Computed properties of NaPtGe3 (I4mm)

This crystal was built from SrPtGe3 (I4mm) by replacing Sr by Na.

Method
Structure relaxed by PBEsol in the program VASP. Relaxed separately: the machine-learned potential PET-OMat-S.

Computing times, on virtual CPUs of a shared server
Method | k-points | One run
PBEsol (VASP) | 9×9×9 | 76 s on 6 CPUs
PET-OMat-S | n/a | under 1 s on 1 CPU
One run is the wall time to compute the 5-atom cell from scratch, at fixed geometry with those k-points, plus any analysis of its bands, orbitals and charges, which differs between methods.

The density of states is a broadened average over interpolated bands, and can be 20% or more from the value at the Fermi level itself. In a related crystal, the density of states at E_F still moved on a denser k-mesh.

Structure
The crystal is tetragonal, I4mm (No. 107), with a = 4.350 Å, c = 10.388 Å. Its sites are Ge 4b (0, 1/2, 0.2548), 2a (0, 0, 0.4026); Na 2a (0, 0, 0.0116); Pt 2a (0, 0, 0.6363).

Properties
Property | Method and value
Formation energy (eV/atom) | PBEsol gives −0.282, PET-OMat-S gives −0.285
Volume per atom (Å³) | PBEsol gives 19.65, PET-OMat-S gives 20.50
Bulk modulus (GPa) | PET-OMat-S gives 65
Density of states at E_F (states/eV per atom) | PBEsol gives 0.38

It has no band gap in PBEsol, and the states at the Fermi level are mainly Ge p and Pt d.

Stability
At 0 K, PET-OMat-S finds no imaginary vibration in a supercell of 40 atoms.